Computed properties of CsPb2F5 (I4/mmm)

The starting structure is a calculated one from the Alexandria database (agm005876552).

The geometry is from r2SCAN (our DFT code, 500 eV cutoff) under symmetry constraints. Single-point runs followed with the hybrid HSE06 (VASP). Values from PBEsol (our DFT code) and r2SCAN+rVV10+SOC (our DFT code) follow a separate relaxation.

Computing times, on virtual CPUs of a shared AMD EPYC server
Method | k-points | One run
r2SCAN (our DFT code) | 6×6×6 | 34 s on 1 CPU
PBEsol (our DFT code) | 6×6×6 | 26 s on 1 CPU
v2-sregTM (VASP) | 6×6×6 | not given
r2SCAN+rVV10+SOC (our DFT code) | 6×6×6 | 47 s on 1 CPU
HSE06 (VASP) | 3×3×3 | not given
DD-r2SCANH (VASP) | 3×3×3 | not given
HSE06+BSE (VASP) | 5×5×5 | not given
One run is the wall time to compute the 8-atom cell from scratch, at fixed geometry with those k-points, plus any analysis of its bands, orbitals and charges, which differs between methods. One run of DD-r2SCANH (VASP) leaves out the run for its permittivity. The time of a method with +BSE in its name includes its semilocal bands and screening, but not the run whose gap it borrows.

The crystal is tetragonal (I4/mmm). Its primitive cell in POSCAR format:
CsPb2F5
1.0
-4.7305 0 0
0 0 -4.7305
2.3653 -6.9226 2.3653
F Cs Pb
5 1 2
Direct
0.5 0.5 0
0.8609 0.3609 0.7219
0.1391 0.6391 0.2781
0.3609 0.8609 0.7219
0.6391 0.1391 0.2781
0 0 0
0.6675 0.6675 0.335
0.3325 0.3325 0.665

Pb has 5 F at 2.32 to 2.40 Å.

Property | r2SCAN | HSE06 | PBEsol | r2SCAN+rVV10+SOC
Band gap (eV) | 4.17 | 4.82 | 3.59 | 3.59
Formation energy (eV/atom) | −2.642 | n/a | −2.414 | −2.590
Volume per atom (Å³) | 19.36 | n/a | 19.37 | 18.54
Mean static permittivity | 19.3 | n/a | 17.8 | n/a
Harmonic-mean electron mass (m_e) | 0.433 | n/a | 0.417 | 0.663
Harmonic-mean hole mass (m_e) | 0.88 | n/a | 0.83 | 1.48
Mean electronic permittivity | 3.12 | n/a | 3.34 | n/a
Highest TO phonon at Γ (cm⁻¹) | 307 | n/a | 314 | n/a

In r2SCAN the gap is direct; the valence edge is mainly F p and Pb s; the conduction edge is mainly Pb p. The hybrid DD-r2SCANH in the program VASP disagrees on the band gap, giving 6.43 eV. Excitons were added by the Bethe-Salpeter equation (HSE06+BSE, in VASP), on PBEsol bands moved rigidly to the gap of HSE06. The equation's k-mesh and limited bands can put its refractive index 5% off, or 10% near the absorption edge. HSE06's gap is often 1 to 3 eV too narrow in a wide-gap crystal, and about 1 eV in a thin film, which puts the excitons too low by as much, and an index up to 15% too high. In HSE06+BSE, the mean refractive index at 589 nm is 2.02.

At 0 K, r2SCAN finds no imaginary vibration at the zone centre, though PBEsol finds almost no stiffness against one strain.